Computed properties of BeCd2 (Amm2)

BeCd2 was built from BeZn2 (Amm2; itself made from MgCd2 by substitution) by replacing Zn by Cd.

Structure relaxed by PBE in the program VASP. Relaxed separately: the machine-learned potential PET-MAD-S 1.6.

Computing times, on virtual CPUs of a shared server
Method | k-points | One run
PBE (VASP) | 15×10×15 | 4.4 min on 2 CPUs
TPSS (VASP) | 15×10×15 | 8.6 min on 12 CPUs
PET-MAD-S 1.6 | n/a | under 1 s on 1 CPU
One run is the wall time to compute the 6-atom cell from scratch, at fixed geometry with those k-points, plus any analysis of its bands, orbitals and charges, which differs between methods.

An atom moved by 1.4 Å as the cell relaxed, so its bonds may not be those that it was built with. The cell's proportions changed by 33% as it relaxed. A machine-learned potential finds that this structure, once disturbed, distorts and gains at least 50 meV per atom. The density of states is a broadened average over interpolated bands, and can be 20% or more from the value at the Fermi level itself.

The crystal is orthorhombic (Amm2). Its primitive cell in POSCAR format:
BeCd2
1.0
-2.8428 0 0
0 0 4.2059
1.4214 9.7088 0
Be Cd
2 4
Direct
0.8038 0.5 0.6075
0.212 0.5 0.4241
0.9974 0 0.9947
0.7078 0 0.4157
0.3579 0 0.7158
0.5878 0.5 0.1755

Property | Method and value
Formation energy (eV/atom) | PBE gives 0.285, PET-MAD-S 1.6 gives 0.298
Volume per atom (Å³) | PBE gives 19.35, PET-MAD-S 1.6 gives 19.03
Bulk modulus (GPa) | PET-MAD-S 1.6 gives 56
Density of states at E_F (states/eV per atom) | PBE gives 0.26

It has no band gap in PBE, and the states at the Fermi level are mainly Cd p and Be p. Local-orbital LDA in the program SIESTA disagrees on the volume per atom, giving 17.15 Å³.

At 0 K, PET-MAD-S 1.6 finds it unstable, with imaginary vibration in a supercell of 48 atoms (down to 109i cm⁻¹). In PBE it is unstable against its elements.